Ta4CoFe3 (P4/mmm)

This crystal was derived from Ta4RuFe3 (P4/mmm) by replacing Ru by Co.

We optimised the atoms and lattice with plane-wave r2SCAN, keeping the symmetry. For comparison we relaxed it with the hybrid HSE06 and PBEsol.

Computing times, on virtual CPUs of a shared Intel Xeon server
Method | k-points | One run
r2SCAN | 9×9×6 | 3.1 min on 2 CPUs
PBEsol | 9×9×6 | 2.5 min on 1 CPU
r2SCAN+rVV10 | 9×9×6 | 3 min on 1 CPU
HSE06 | 7×7×5 | 2.2 min on 8 CPUs
PBEsol+DMFT (w2dynamics) | 10×10×8 | not given
One run is the wall time to compute the 8-atom cell from scratch, at fixed geometry with those k-points, plus any analysis of its bands, orbitals and charges, which differs between methods. DMFT's k-points and times are for primitive cells, which can have fewer atoms, and one run covers its bands and all the iterations of its loop.

r2SCAN tends to overstate a metal's moments. HSE06 tends to make a metal's bands too wide and its moments too large, so a GGA is often nearer to measurement. The density of states is a broadened average over interpolated bands, and can be 20% or more from the value at the Fermi level itself. Bulk Ta4CoFe3 was computed with parallel spins. At its relaxed geometry under PBEsol, the lower of two antiparallel starts ends about 25 meV per magnetic atom higher, and no other order was tried. That test may not hold for r2SCAN, which finds much larger moments.

data_Ta4CoFe3
_symmetry_space_group_name_H-M 'P4/mmm'
_symmetry_Int_Tables_number 123
_cell_length_a 4.33
_cell_length_b 4.33
_cell_length_c 6.13
_cell_angle_alpha 90
_cell_angle_beta 90
_cell_angle_gamma 90
loop_
_atom_site_label
_atom_site_fract_x
_atom_site_fract_y
_atom_site_fract_z
Fe1 0 0 0
Fe2 0 0 0.5
Fe3 0.5 0.5 0
Co1 0.5 0.5 0.5
Ta1 0 0.5 0.2487

Formation energy (eV/atom): r2SCAN gives −0.083, HSE06 gives −0.013, PBEsol gives −0.162
Spin moment per atom (μB): r2SCAN gives 0.59, HSE06 gives 0.62, PBEsol gives 0.52
Volume per atom (Å³): r2SCAN gives 14.37, HSE06 gives 14.82, PBEsol gives 13.92
Bulk modulus (GPa): r2SCAN gives 216, PBEsol gives 239
Density of states at E_F (states/eV per atom): r2SCAN gives 0.67, HSE06 gives 0.51, PBEsol gives 0.82

It has no band gap in r2SCAN, and the states at the Fermi level are mainly Ta d and Fe d. It has none in HSE06 either. Dynamical mean-field theory (PBEsol+DMFT in w2dynamics; U = 7.3 eV and J = 0.88 eV on Co d; U = 6.6 eV and J = 0.82 eV on Fe d) describes the paramagnet at 600 K. Such results depend on U and J. The paramagnet is a metal whose quasiparticles are damped, so its mass enhancement is rough. It has a mass enhancement of 2.3 and unscreened d moments of up to 1.0 μB.

At 0 K, PBEsol finds no imaginary vibration at the zone centre.